Crystal record: Zn6SiGeO2 (Imm2)

This crystal was modelled from Ca6SiGeO2 (Imm2; itself made from Ca3GeO by substitution) by replacing Ca by Zn.

PBE: plane-wave DFT (VASP), gave the structure

Computing times, on virtual CPUs of a shared server
Method | k-points | One run
PBE (VASP) | 7×7×7 | 4.2 min on 2 CPUs
One run is the wall time to compute the 10-atom cell from scratch, at fixed geometry with those k-points, plus any analysis of its bands, orbitals and charges, which differs between methods.

The cell's proportions changed by 31% as it relaxed. A machine-learned potential finds that this structure, once disturbed, distorts and gains at least 82 meV per atom. The density of states is a broadened average over interpolated bands, and can be 20% or more from the value at the Fermi level itself.

The crystal is orthorhombic (Imm2). Its primitive cell in extended XYZ format, in Å:
10
Lattice="-2.6556 4.9096 2.9762 2.6556 -4.9096 2.9762 2.6556 4.9096 -2.9762" pbc="T T T"
O 0 2.24 2.83
O 2.656 2.669 -0.147
Si 0 0 5.913
Zn -1.339 3.264 1.56
Zn 1.339 6.555 1.56
Zn 1.339 3.264 1.56
Zn -1.339 6.555 1.56
Zn 0 0 2.377
Zn 2.656 0 0.568
Ge 0 4.91 0.076

Formation energy (eV/atom): PBE gives −0.223
Volume per atom (Å³): PBE gives 15.52
Density of states at E_F (states/eV per atom): PBE gives 0.22

It has no band gap in PBE. The machine-learned potential SevenNet-l3i5 has no result, as it relaxes the crystal to another structure.